Relaxed structures: NbReS2Te2

Biaxial strain was applied to NbReS2Te2 in the (001) plane. Positive strain is tensile. Indices refer to the conventional cell of the ordered crystal (Pmn21). The atoms and the rest of the lattice relaxed, so that the only stress is the imposed one.

NbReS2Te2 (Pmn21), unstable to distortion according to a learned potential, relaxed in LDA (SIESTA):
{"group": "Pmn2_1", "cell": {"a": 3.33, "b": 6.033, "c": 12.433}, "sites": [["Nb", "2a", 0, 0.6127, 0.4847], ["Re", "2a", 0, 0.0081, 0.0042], ["S", "2a", 0, 0.211, 0.4066], ["S", "2a", 0, 0.27, 0.8577], ["Te", "2a", 0, 0.631, 0.1271], ["Te", "2a", 0, 0.8729, 0.6651]]}

NbReS2Te2 (Pmn21), -1.2% biaxial strain in the (001) plane, relaxed in r2SCAN+D3(BJ) (VASP):
{"group": "Pmn2_1", "cell": {"a": 3.317, "b": 5.991, "c": 13.242}, "sites": [["Nb", "2a", 0, 0.6091, 0.4862], ["Re", "2a", 0, 0.011, 0.0056], ["S", "2a", 0, 0.2083, 0.4098], ["S", "2a", 0, 0.2727, 0.8654], ["Te", "2a", 0, 0.6355, 0.1241], ["Te", "2a", 0, 0.8718, 0.6542]]}

NbReS2Te2 (Pmn21), -1.2% biaxial strain in the (001) plane, relaxed in rev-vdW-DF2 (VASP):
{"group": "Pmn2_1", "cell": {"a": 3.318, "b": 6.006, "c": 13.175}, "sites": [["Nb", "2a", 0, 0.6095, 0.4857], ["Re", "2a", 0, 0.0104, 0.0055], ["S", "2a", 0, 0.2103, 0.4087], ["S", "2a", 0, 0.2707, 0.8633], ["Te", "2a", 0, 0.6335, 0.1252], ["Te", "2a", 0, 0.8716, 0.6568]]}

NbReS2Te2 (Pmn21), -1.2% biaxial strain in the (001) plane, relaxed in LDA (SIESTA):
{"group": "Pmn2_1", "cell": {"a": 3.29, "b": 5.959, "c": 12.619}, "sites": [["Nb", "2a", 0, 0.612, 0.4845], ["Re", "2a", 0, 0.0075, 0.0046], ["S", "2a", 0, 0.212, 0.406], ["S", "2a", 0, 0.2679, 0.8583], ["Te", "2a", 0, 0.63, 0.128], ["Te", "2a", 0, 0.8727, 0.6639]]}

NbReS2Te2 (Pmn21), +1.2% biaxial strain in the (001) plane, relaxed in r2SCAN+D3(BJ) (VASP):
{"group": "Pmn2_1", "cell": {"a": 3.398, "b": 6.137, "c": 12.96}, "sites": [["Nb", "2a", 0, 0.613, 0.486], ["Re", "2a", 0, 0.0091, 0.0056], ["S", "2a", 0, 0.2085, 0.4108], ["S", "2a", 0, 0.272, 0.8652], ["Te", "2a", 0, 0.6342, 0.1224], ["Te", "2a", 0, 0.8748, 0.6553]]}

NbReS2Te2 (Pmn21), +1.2% biaxial strain in the (001) plane, relaxed in rev-vdW-DF2 (VASP):
{"group": "Pmn2_1", "cell": {"a": 3.399, "b": 6.152, "c": 12.851}, "sites": [["Nb", "2a", 0, 0.6121, 0.4855], ["Re", "2a", 0, 0.0102, 0.0054], ["S", "2a", 0, 0.2093, 0.4097], ["S", "2a", 0, 0.272, 0.8626], ["Te", "2a", 0, 0.6337, 0.1236], ["Te", "2a", 0, 0.8733, 0.6585]]}

NbReS2Te2 (Pmn21), +1.2% biaxial strain in the (001) plane, relaxed in LDA (SIESTA):
{"group": "Pmn2_1", "cell": {"a": 3.37, "b": 6.104, "c": 12.267}, "sites": [["Nb", "2a", 0, 0.6098, 0.485], ["Re", "2a", 0, 0.0118, 0.0036], ["S", "2a", 0, 0.2066, 0.4074], ["S", "2a", 0, 0.2747, 0.8574], ["Te", "2a", 0, 0.6353, 0.126], ["Te", "2a", 0, 0.8704, 0.6659]]}

NbReS2Te2 (Pmn21), +2.4% biaxial strain in the (001) plane, relaxed in r2SCAN+D3(BJ) (VASP):
{"group": "Pmn2_1", "cell": {"a": 3.438, "b": 6.21, "c": 12.784}, "sites": [["Nb", "2a", 0, 0.6129, 0.4862], ["Re", "2a", 0, 0.0093, 0.0052], ["S", "2a", 0, 0.2064, 0.411], ["S", "2a", 0, 0.2738, 0.865], ["Te", "2a", 0, 0.6349, 0.1217], ["Te", "2a", 0, 0.875, 0.6562]]}

NbReS2Te2 (Pmn21), +2.4% biaxial strain in the (001) plane, relaxed in rev-vdW-DF2 (VASP):
{"group": "Pmn2_1", "cell": {"a": 3.439, "b": 6.225, "c": 12.658}, "sites": [["Nb", "2a", 0, 0.6115, 0.4858], ["Re", "2a", 0, 0.0112, 0.0049], ["S", "2a", 0, 0.2068, 0.41], ["S", "2a", 0, 0.2748, 0.8621], ["Te", "2a", 0, 0.6353, 0.1229], ["Te", "2a", 0, 0.873, 0.6596]]}

NbReS2Te2 (Pmn21), +2.4% biaxial strain in the (001) plane, relaxed in LDA (SIESTA):
{"group": "Pmn2_1", "cell": {"a": 3.41, "b": 6.177, "c": 12.132}, "sites": [["Nb", "2a", 0, 0.6084, 0.4853], ["Re", "2a", 0, 0.0136, 0.0031], ["S", "2a", 0, 0.2032, 0.4081], ["S", "2a", 0, 0.2772, 0.8575], ["Te", "2a", 0, 0.6377, 0.125], ["Te", "2a", 0, 0.8695, 0.6663]]}

NbReS2Te2 (Pmn21), +2.4% biaxial strain in the (001) plane, other dimensions held, relaxed in r2SCAN+D3(BJ) (VASP):
{"group": "Pmn2_1", "cell": {"a": 3.438, "b": 6.21, "c": 13.109}, "sites": [["Nb", "2a", 0, 0.6143, 0.4864], ["Re", "2a", 0, 0.0084, 0.0054], ["S", "2a", 0, 0.2074, 0.4132], ["S", "2a", 0, 0.2722, 0.8679], ["Te", "2a", 0, 0.6345, 0.1199], ["Te", "2a", 0, 0.8763, 0.6526]]}

NbReS2Te2 (Pmn21), +2.4% biaxial strain in the (001) plane, other dimensions held, relaxed in rev-vdW-DF2 (VASP):
{"group": "Pmn2_1", "cell": {"a": 3.439, "b": 6.225, "c": 13.024}, "sites": [["Nb", "2a", 0, 0.6137, 0.486], ["Re", "2a", 0, 0.0093, 0.0052], ["S", "2a", 0, 0.2086, 0.4124], ["S", "2a", 0, 0.2717, 0.8655], ["Te", "2a", 0, 0.6338, 0.1209], ["Te", "2a", 0, 0.8754, 0.6554]]}

NbReS2Te2 (Pmn21), +2.4% biaxial strain in the (001) plane, other dimensions held, relaxed in LDA (SIESTA):
{"group": "Pmn2_1", "cell": {"a": 3.41, "b": 6.177, "c": 12.44}, "sites": [["Nb", "2a", 0, 0.6082, 0.4855], ["Re", "2a", 0, 0.0137, 0.0033], ["S", "2a", 0, 0.203, 0.4101], ["S", "2a", 0, 0.2779, 0.8603], ["Te", "2a", 0, 0.6384, 0.1234], ["Te", "2a", 0, 0.8699, 0.6627]]}
